Relaxed structures: TiCoNiZn

One point defect at a time was put into TiCoNiZn: Zn-on-Ti antisite; Ti-on-Co antisite; Zn vacancy. The perfect cell has 32 atoms. Its lattice was held, and the atoms relaxed.

TiCoNiZn (F-43m), relaxed in PBEsol:
{"group": "F-43m", "cell": {"a": 5.757}, "sites": [["Co", "4d", 0.25, 0.25, 0.75], ["Ni", "4c", 0.25, 0.25, 0.25], ["Ti", "4a", 0, 0, 0], ["Zn", "4b", 0, 0, 0.5]]}

A neutral Zn-on-Ti antisite in TiCoNiZn (F-43m), 32-atom cell, relaxed in PBEsol:
{"group": "F-43m", "cell": {"a": 11.514}, "sites": [["Co", "16e", 0.1242, 0.1242, 0.6242], ["Co", "16e", 0.1242, 0.1242, 0.1242], ["Ni", "16e", 0.1239, 0.1239, 0.8761], ["Ni", "16e", 0.1245, 0.1245, 0.3755], ["Ti", "4b", 0, 0, 0.5], ["Ti", "24g", 0.0002, 0.25, 0.25], ["Zn", "4a", 0, 0, 0], ["Zn", "4c", 0.25, 0.25, 0.25], ["Zn", "4d", 0.25, 0.25, 0.75], ["Zn", "24f", 0, 0, 0.2504]]}

A neutral Zn-on-Ti antisite in TiCoNiZn (F-43m), 32-atom cell, relaxed in r2SCAN:
{"group": "F-43m", "cell": {"a": 11.56}, "sites": [["Co", "16e", 0.1241, 0.1241, 0.6241], ["Co", "16e", 0.1243, 0.1243, 0.1243], ["Ni", "16e", 0.1241, 0.1241, 0.8759], ["Ni", "16e", 0.1245, 0.1245, 0.3755], ["Ti", "4b", 0, 0, 0.5], ["Ti", "24g", 0.0001, 0.25, 0.25], ["Zn", "4a", 0, 0, 0], ["Zn", "4c", 0.25, 0.25, 0.25], ["Zn", "4d", 0.25, 0.25, 0.75], ["Zn", "24f", 0, 0, 0.2501]]}

A neutral Ti-on-Co antisite in TiCoNiZn (F-43m), 32-atom cell, spin-polarized, relaxed in PBEsol:
{"group": "F-43m", "cell": {"a": 11.514}, "sites": [["Co", "4c", 0.25, 0.25, 0.25], ["Co", "24f", 0, 0, 0.249], ["Ni", "4a", 0, 0, 0], ["Ni", "4b", 0, 0, 0.5], ["Ni", "24g", 0.0009, 0.25, 0.75], ["Ti", "4d", 0.25, 0.25, 0.75], ["Ti", "16e", 0.1199, 0.1199, 0.6199], ["Ti", "16e", 0.1257, 0.1257, 0.1257], ["Zn", "16e", 0.1217, 0.1217, 0.8783], ["Zn", "16e", 0.126, 0.126, 0.374]]}

A neutral Ti-on-Co antisite in TiCoNiZn (F-43m), 32-atom cell, spin-polarized, relaxed in r2SCAN (doubtful):
{"group": "F-43m", "cell": {"a": 11.56}, "sites": [["Co", "4c", 0.25, 0.25, 0.25], ["Co", "24f", 0, 0, 0.2489], ["Ni", "4a", 0, 0, 0], ["Ni", "4b", 0, 0, 0.5], ["Ni", "24g", 0.0005, 0.25, 0.75], ["Ti", "4d", 0.25, 0.25, 0.75], ["Ti", "16e", 0.1209, 0.1209, 0.6209], ["Ti", "16e", 0.1258, 0.1258, 0.1258], ["Zn", "16e", 0.1217, 0.1217, 0.8783], ["Zn", "16e", 0.1257, 0.1257, 0.3743]]}

A neutral Zn vacancy in TiCoNiZn (F-43m), 32-atom cell, relaxed in PBEsol:
{"group": "F-43m", "cell": {"a": 11.514}, "sites": [["Co", "16e", 0.1253, 0.1253, 0.1253], ["Co", "16e", 0.129, 0.129, 0.629], ["Ni", "16e", 0.1254, 0.1254, 0.3746], ["Ni", "16e", 0.1282, 0.1282, 0.8718], ["Ti", "4a", 0, 0, 0], ["Ti", "4b", 0, 0, 0.5], ["Ti", "24g", 0.001, 0.25, 0.75], ["Zn", "4c", 0.25, 0.25, 0.25], ["Zn", "24f", 0, 0, 0.2502]]}

A neutral Zn vacancy in TiCoNiZn (F-43m), 32-atom cell, relaxed in r2SCAN:
{"group": "F-43m", "cell": {"a": 11.56}, "sites": [["Co", "16e", 0.1253, 0.1253, 0.1253], ["Co", "16e", 0.1284, 0.1284, 0.6284], ["Ni", "16e", 0.1255, 0.1255, 0.3745], ["Ni", "16e", 0.1277, 0.1277, 0.8723], ["Ti", "4a", 0, 0, 0], ["Ti", "4b", 0, 0, 0.5], ["Ti", "24g", 0.0014, 0.25, 0.75], ["Zn", "4c", 0.25, 0.25, 0.25], ["Zn", "24f", 0, 0, 0.2502]]}
